Relaxed structures: MgCdSc8Zr2

Biaxial strain was applied to MgCdSc8Zr2 in the (110) plane. Positive strain is tensile. Indices refer to the conventional cell of the ordered crystal (I4/mmm). On the tetragonal axes of the simpler crystal in which Cd and Mg aren't told apart, (110) is of the type {100}. The atoms and the rest of the lattice relaxed, so that the only stress is the imposed one.

MgCdSc8Zr2 (I4/mmm), relaxed in r2SCAN+D3(BJ):
{"group": "I4/mmm", "cell": {"a": 4.543, "c": 26.992}, "sites": [["Cd", "2a", 0, 0, 0], ["Mg", "2b", 0, 0, 0.5], ["Sc", "4e", 0, 0, 0.1678], ["Sc", "4e", 0, 0, 0.3331], ["Sc", "8g", 0, 0.5, 0.0786], ["Zr", "4d", 0, 0.5, 0.25]]}

MgCdSc8Zr2 (I4/mmm), -0.8% biaxial strain in the (110) plane, relaxed in r2SCAN:
{"group": "Fmmm", "cell": {"a": 6.424, "b": 6.509, "c": 26.941}, "sites": [["Cd", "4a", 0, 0, 0], ["Mg", "4b", 0, 0, 0.5], ["Sc", "8i", 0, 0, 0.168], ["Sc", "8i", 0, 0, 0.333], ["Sc", "16j", 0.25, 0.25, 0.0785], ["Zr", "8f", 0.25, 0.25, 0.25]]}

MgCdSc8Zr2 (I4/mmm), -0.8% biaxial strain in the (110) plane, relaxed in PBEsol:
{"group": "Fmmm", "cell": {"a": 6.321, "b": 6.405, "c": 26.583}, "sites": [["Cd", "4a", 0, 0, 0], ["Mg", "4b", 0, 0, 0.5], ["Sc", "8i", 0, 0, 0.1683], ["Sc", "8i", 0, 0, 0.3327], ["Sc", "16j", 0.25, 0.25, 0.0799], ["Zr", "8f", 0.25, 0.25, 0.25]]}

MgCdSc8Zr2 (I4/mmm), -0.8% biaxial strain in the (110) plane, relaxed in r2SCAN+D3(BJ):
{"group": "Fmmm", "cell": {"a": 6.374, "b": 6.459, "c": 26.773}, "sites": [["Cd", "4a", 0, 0, 0], ["Mg", "4b", 0, 0, 0.5], ["Sc", "8i", 0, 0, 0.1678], ["Sc", "8i", 0, 0, 0.3332], ["Sc", "16j", 0.25, 0.25, 0.0785], ["Zr", "8f", 0.25, 0.25, 0.25]]}

MgCdSc8Zr2 (I4/mmm), -0.8% biaxial strain in the (110) plane, relaxed in HSE06:
{"group": "Fmmm", "cell": {"a": 6.426, "b": 6.507, "c": 27.17}, "sites": [["Cd", "4a", 0, 0, 0], ["Mg", "4b", 0, 0, 0.5], ["Sc", "8i", 0, 0, 0.1682], ["Sc", "8i", 0, 0, 0.3328], ["Sc", "16j", 0.25, 0.25, 0.078], ["Zr", "8f", 0.25, 0.25, 0.25]]}

MgCdSc8Zr2 (I4/mmm), -0.8% biaxial strain in the (110) plane, relaxed in HISS:
{"group": "Fmmm", "cell": {"a": 6.426, "b": 6.505, "c": 27.424}, "sites": [["Cd", "4a", 0, 0, 0], ["Mg", "4b", 0, 0, 0.5], ["Sc", "8i", 0, 0, 0.1677], ["Sc", "8i", 0, 0, 0.3332], ["Sc", "16j", 0.25, 0.25, 0.077], ["Zr", "8f", 0.25, 0.25, 0.25]]}

MgCdSc8Zr2 (I4/mmm), +0.8% biaxial strain in the (110) plane, relaxed in r2SCAN:
{"group": "Fmmm", "cell": {"a": 6.445, "b": 6.528, "c": 27.376}, "sites": [["Cd", "4a", 0, 0, 0], ["Mg", "4b", 0, 0, 0.5], ["Sc", "8i", 0, 0, 0.168], ["Sc", "8i", 0, 0, 0.3329], ["Sc", "16j", 0.25, 0.25, 0.0786], ["Zr", "8f", 0.25, 0.25, 0.25]]}

MgCdSc8Zr2 (I4/mmm), +0.8% biaxial strain in the (110) plane, relaxed in PBEsol:
{"group": "Fmmm", "cell": {"a": 6.34, "b": 6.423, "c": 27.012}, "sites": [["Cd", "4a", 0, 0, 0], ["Mg", "4b", 0, 0, 0.5], ["Sc", "8i", 0, 0, 0.1685], ["Sc", "8i", 0, 0, 0.3325], ["Sc", "16j", 0.25, 0.25, 0.0801], ["Zr", "8f", 0.25, 0.25, 0.25]]}

MgCdSc8Zr2 (I4/mmm), +0.8% biaxial strain in the (110) plane, relaxed in r2SCAN+D3(BJ):
{"group": "Fmmm", "cell": {"a": 6.395, "b": 6.477, "c": 27.205}, "sites": [["Cd", "4a", 0, 0, 0], ["Mg", "4b", 0, 0, 0.5], ["Sc", "8i", 0, 0, 0.1678], ["Sc", "8i", 0, 0, 0.3331], ["Sc", "16j", 0.25, 0.25, 0.0786], ["Zr", "8f", 0.25, 0.25, 0.25]]}

MgCdSc8Zr2 (I4/mmm), +0.8% biaxial strain in the (110) plane, relaxed in HSE06:
{"group": "Fmmm", "cell": {"a": 6.45, "b": 6.53, "c": 27.609}, "sites": [["Cd", "4a", 0, 0, 0], ["Mg", "4b", 0, 0, 0.5], ["Sc", "8i", 0, 0, 0.1682], ["Sc", "8i", 0, 0, 0.3327], ["Sc", "16j", 0.25, 0.25, 0.0782], ["Zr", "8f", 0.25, 0.25, 0.25]]}

MgCdSc8Zr2 (I4/mmm), +0.8% biaxial strain in the (110) plane, relaxed in HISS:
{"group": "Fmmm", "cell": {"a": 6.455, "b": 6.53, "c": 27.866}, "sites": [["Cd", "4a", 0, 0, 0], ["Mg", "4b", 0, 0, 0.5], ["Sc", "8i", 0, 0, 0.1679], ["Sc", "8i", 0, 0, 0.333], ["Sc", "16j", 0.25, 0.25, 0.0773], ["Zr", "8f", 0.25, 0.25, 0.25]]}

MgCdSc8Zr2 (I4/mmm), +1.6% biaxial strain in the (110) plane, relaxed in r2SCAN:
{"group": "Fmmm", "cell": {"a": 6.416, "b": 6.58, "c": 27.593}, "sites": [["Cd", "4a", 0, 0, 0], ["Mg", "4b", 0, 0, 0.5], ["Sc", "8i", 0, 0, 0.1681], ["Sc", "8i", 0, 0, 0.3328], ["Sc", "16j", 0.25, 0.25, 0.0787], ["Zr", "8f", 0.25, 0.25, 0.25]]}

MgCdSc8Zr2 (I4/mmm), +1.6% biaxial strain in the (110) plane, relaxed in PBEsol:
{"group": "Fmmm", "cell": {"a": 6.31, "b": 6.474, "c": 27.227}, "sites": [["Cd", "4a", 0, 0, 0], ["Mg", "4b", 0, 0, 0.5], ["Sc", "8i", 0, 0, 0.1685], ["Sc", "8i", 0, 0, 0.3324], ["Sc", "16j", 0.25, 0.25, 0.0802], ["Zr", "8f", 0.25, 0.25, 0.25]]}

MgCdSc8Zr2 (I4/mmm), +1.6% biaxial strain in the (110) plane, relaxed in r2SCAN+D3(BJ):
{"group": "Fmmm", "cell": {"a": 6.365, "b": 6.529, "c": 27.421}, "sites": [["Cd", "4a", 0, 0, 0], ["Mg", "4b", 0, 0, 0.5], ["Sc", "8i", 0, 0, 0.1679], ["Sc", "8i", 0, 0, 0.3331], ["Sc", "16j", 0.25, 0.25, 0.0786], ["Zr", "8f", 0.25, 0.25, 0.25]]}

MgCdSc8Zr2 (I4/mmm), +1.6% biaxial strain in the (110) plane, relaxed in HSE06:
{"group": "Fmmm", "cell": {"a": 6.425, "b": 6.582, "c": 27.828}, "sites": [["Cd", "4a", 0, 0, 0], ["Mg", "4b", 0, 0, 0.5], ["Sc", "8i", 0, 0, 0.1683], ["Sc", "8i", 0, 0, 0.3326], ["Sc", "16j", 0.25, 0.25, 0.0783], ["Zr", "8f", 0.25, 0.25, 0.25]]}

MgCdSc8Zr2 (I4/mmm), +1.6% biaxial strain in the (110) plane, relaxed in HISS:
{"group": "Fmmm", "cell": {"a": 6.434, "b": 6.582, "c": 28.087}, "sites": [["Cd", "4a", 0, 0, 0], ["Mg", "4b", 0, 0, 0.5], ["Sc", "8i", 0, 0, 0.1681], ["Sc", "8i", 0, 0, 0.3329], ["Sc", "16j", 0.25, 0.25, 0.0774], ["Zr", "8f", 0.25, 0.25, 0.25]]}

MgCdSc8Zr2 (I4/mmm), +1.6% biaxial strain in the (110) plane, other dimensions held, relaxed in r2SCAN:
{"group": "Fmmm", "cell": {"a": 6.476, "b": 6.58, "c": 27.593}, "sites": [["Cd", "4a", 0, 0, 0], ["Mg", "4b", 0, 0, 0.5], ["Sc", "8i", 0, 0, 0.1682], ["Sc", "8i", 0, 0, 0.3327], ["Sc", "16j", 0.25, 0.25, 0.0787], ["Zr", "8f", 0.25, 0.25, 0.25]]}

MgCdSc8Zr2 (I4/mmm), +1.6% biaxial strain in the (110) plane, other dimensions held, relaxed in PBEsol:
{"group": "Fmmm", "cell": {"a": 6.372, "b": 6.474, "c": 27.227}, "sites": [["Cd", "4a", 0, 0, 0], ["Mg", "4b", 0, 0, 0.5], ["Sc", "8i", 0, 0, 0.1686], ["Sc", "8i", 0, 0, 0.3323], ["Sc", "16j", 0.25, 0.25, 0.0802], ["Zr", "8f", 0.25, 0.25, 0.25]]}

MgCdSc8Zr2 (I4/mmm), +1.6% biaxial strain in the (110) plane, other dimensions held, relaxed in r2SCAN+D3(BJ):
{"group": "Fmmm", "cell": {"a": 6.426, "b": 6.529, "c": 27.421}, "sites": [["Cd", "4a", 0, 0, 0], ["Mg", "4b", 0, 0, 0.5], ["Sc", "8i", 0, 0, 0.1679], ["Sc", "8i", 0, 0, 0.333], ["Sc", "16j", 0.25, 0.25, 0.0786], ["Zr", "8f", 0.25, 0.25, 0.25]]}

MgCdSc8Zr2 (I4/mmm), +1.6% biaxial strain in the (110) plane, other dimensions held, relaxed in HSE06:
{"group": "Fmmm", "cell": {"a": 6.478, "b": 6.582, "c": 27.828}, "sites": [["Cd", "4a", 0, 0, 0], ["Mg", "4b", 0, 0, 0.5], ["Sc", "8i", 0, 0, 0.1684], ["Sc", "8i", 0, 0, 0.3325], ["Sc", "16j", 0.25, 0.25, 0.0783], ["Zr", "8f", 0.25, 0.25, 0.25]]}

MgCdSc8Zr2 (I4/mmm), +1.6% biaxial strain in the (110) plane, other dimensions held, relaxed in HISS:
{"group": "Fmmm", "cell": {"a": 6.478, "b": 6.582, "c": 28.087}, "sites": [["Cd", "4a", 0, 0, 0], ["Mg", "4b", 0, 0, 0.5], ["Sc", "8i", 0, 0, 0.1681], ["Sc", "8i", 0, 0, 0.3328], ["Sc", "16j", 0.25, 0.25, 0.0774], ["Zr", "8f", 0.25, 0.25, 0.25]]}
